Relaxed structures from a DFT study of interstitial Pt in Si3N4 (P31c)

They can include metastable forms and reference structures, such as a clean host or a free molecule. Learned potentials proposed many of the starting structures, and made any amorphous part.

A periodic cell (N48PtSi36, charge -3, atomic moments summing to 0.5 μB), relaxed in r2SCAN:
85
Lattice="3.8763 -6.7139 5.6197 -7.7525 0 5.6197 -3.8763 -6.7139 -5.6197" pbc="T T T"
N -3.892 -6.722 -3.988
N -2.532 -4.652 -2.678
N -2.679 -8.867 -2.6
N -6.333 -6.735 -2.597
N -4.941 -4.453 -1.513
N -8.974 -6.604 -1.407
N -1.724 -11.125 -1.285
N -5.01 -9.382 -1.298
N -1.023 -6.401 -1.276
N -1.202 -2.605 -1.287
Si -3.571 -8.423 -1.175
N -3.854 -6.751 -1.182
Si -2.602 -5.588 -1.207
Si -5.542 -6.097 -1.139
Pt -7.35 -4.73 -0.298
Si -5.399 -3.39 -0.077
Si -1.368 -10.006 0.008
Si -6.195 -9.417 -0.003
Si -0.223 -7.262 -0.018
Si -7.913 -7.075 0.006
Si -2.367 -2.896 -0.013
N -6.093 -7.226 0.121
N -2.633 -8.839 0.209
N -2.627 -4.599 0.211
N -1.179 -10.81 1.52
N -1.012 -7.033 1.523
N -1.697 -2.333 1.514
Si 0.284 -11.725 1.639
N -5.536 -9.097 1.601
Si -2.542 -7.852 1.634
Si -10.318 -7.841 1.639
N -8.785 -7.058 1.575
Si -3.549 -5.012 1.625
N -4.978 -4.058 1.565
Si -1.651 -0.595 1.638
Si -5.44 -7.381 1.677
N -3.838 -6.721 1.667
N -3.849 -11.203 2.437
N -0.002 -4.491 2.461
N -7.714 -4.458 2.577
Si -5.197 -10.205 2.837
Si -7.979 -6.155 2.804
Si -0.24 -6.167 2.808
Si -6.139 -3.803 2.812
Si 1.557 -3.828 2.798
Si -1.35 -3.452 2.797
Si -9.077 -3.44 2.804
Si -4.082 -12.875 2.851
Si -2.262 -10.564 2.947
N -6.53 -11.302 3.027
N -2.641 -8.841 3.023
N -6.314 -6.674 2.994
N 1.401 -6.702 3.009
N -2.612 -4.616 3.012
N -6.582 -2.128 3.023
N -5.089 -9.264 4.322
N -1.029 -6.387 4.347
Si -6.489 -12.343 4.413
Si -5.488 -6.128 4.431
N -5.551 -4.388 4.353
Si -3.529 -8.456 4.47
N -3.869 -6.709 4.452
Si 2.193 -6.15 4.455
Si -2.567 -5.56 4.469
Si -7.469 -1.702 4.457
N -7.769 -8.957 5.303
N -0.065 -8.984 5.329
N -3.934 -2.17 5.315
Si -6.196 -9.615 5.602
Si -0.276 -7.312 5.63
Si -5.229 -3.232 5.615
N -6.601 -11.303 5.794
N 1.387 -6.771 5.827
N -6.327 -6.736 5.817
N -2.7 -4.495 5.812
N -6.564 -2.134 5.848
N -2.57 -8.643 5.86
N -5.559 -9.03 7.136
N -5.05 -4.071 7.149
Si -5.501 -7.285 7.246
N -1.014 -6.972 7.166
Si -3.561 -4.961 7.235
Si -2.537 -7.762 7.304
N -3.889 -6.664 7.289
N -3.945 -6.724 10.078
